Relaxed structures: YCr5Fe7

Biaxial strain was applied to YCr5Fe7 in the (001) plane. Positive strain is tensile. Indices refer to the conventional cell of the ordered crystal (Imm2). On the tetragonal axes of the simpler crystal in which Cr and Fe aren't told apart, (001) is of the type {100}. The atoms and the rest of the lattice relaxed, so that the only stress is the imposed one.

YCr5Fe7 (Imm2), spin-polarized, relaxed in PBEsol (VASP):
{"group": "Imm2", "cell": {"a": 4.655, "b": 8.107, "c": 8.172}, "sites": [["Cr", "2a", 0, 0, 0.3674], ["Cr", "2a", 0, 0, 0.634], ["Cr", "2b", 0, 0.5, 0.2788], ["Cr", "4d", 0, 0.367, 0.9969], ["Fe", "2b", 0, 0.5, 0.722], ["Fe", "4d", 0, 0.2743, 0.5004], ["Fe", "8e", 0.2488, 0.248, 0.7494], ["Y", "2a", 0, 0, 0.0056]]}

YCr5Fe7 (Imm2), -2% biaxial strain in the (001) plane, spin-polarized, relaxed in PBEsol (VASP):
{"group": "Imm2", "cell": {"a": 4.562, "b": 7.944, "c": 8.289}, "sites": [["Cr", "2a", 0, 0, 0.3668], ["Cr", "2a", 0, 0, 0.632], ["Cr", "2b", 0, 0.5, 0.2765], ["Cr", "4d", 0, 0.3649, 0.997], ["Fe", "2b", 0, 0.5, 0.7242], ["Fe", "4d", 0, 0.2791, 0.5008], ["Fe", "8e", 0.2486, 0.2479, 0.7497], ["Y", "2a", 0, 0, 0.0058]]}

YCr5Fe7 (Imm2), -1% biaxial strain in the (001) plane, spin-polarized, relaxed in PBEsol (VASP):
{"group": "Imm2", "cell": {"a": 4.609, "b": 8.025, "c": 8.23}, "sites": [["Cr", "2a", 0, 0, 0.3671], ["Cr", "2a", 0, 0, 0.6331], ["Cr", "2b", 0, 0.5, 0.2775], ["Cr", "4d", 0, 0.3659, 0.997], ["Fe", "2b", 0, 0.5, 0.7234], ["Fe", "4d", 0, 0.2765, 0.5006], ["Fe", "8e", 0.2487, 0.2479, 0.7495], ["Y", "2a", 0, 0, 0.0057]]}

YCr5Fe7 (Imm2), +1% biaxial strain in the (001) plane, spin-polarized, relaxed in PBEsol (VASP):
{"group": "Imm2", "cell": {"a": 4.702, "b": 8.188, "c": 8.115}, "sites": [["Cr", "2a", 0, 0, 0.3677], ["Cr", "2a", 0, 0, 0.6347], ["Cr", "2b", 0, 0.5, 0.2801], ["Cr", "4d", 0, 0.3683, 0.9969], ["Fe", "2b", 0, 0.5, 0.7203], ["Fe", "4d", 0, 0.2726, 0.5003], ["Fe", "8e", 0.2489, 0.248, 0.7493], ["Y", "2a", 0, 0, 0.0055]]}

YCr5Fe7 (Imm2), +2% biaxial strain in the (001) plane, spin-polarized, relaxed in PBEsol (VASP):
{"group": "Imm2", "cell": {"a": 4.748, "b": 8.269, "c": 8.057}, "sites": [["Cr", "2a", 0, 0, 0.3681], ["Cr", "2a", 0, 0, 0.6351], ["Cr", "2b", 0, 0.5, 0.2815], ["Cr", "4d", 0, 0.3694, 0.997], ["Fe", "2b", 0, 0.5, 0.7185], ["Fe", "4d", 0, 0.2714, 0.5002], ["Fe", "8e", 0.249, 0.248, 0.7492], ["Y", "2a", 0, 0, 0.0054]]}

YCr5Fe7 (Imm2), +2% biaxial strain in the (001) plane, other dimensions held, spin-polarized, relaxed in PBEsol (VASP):
{"group": "Imm2", "cell": {"a": 4.748, "b": 8.269, "c": 8.172}, "sites": [["Cr", "2a", 0, 0, 0.3692], ["Cr", "2a", 0, 0, 0.634], ["Cr", "2b", 0, 0.5, 0.2787], ["Cr", "4d", 0, 0.3695, 0.9967], ["Fe", "2b", 0, 0.5, 0.7216], ["Fe", "4d", 0, 0.2717, 0.5003], ["Fe", "8e", 0.2491, 0.2476, 0.7493], ["Y", "2a", 0, 0, 0.0057]]}
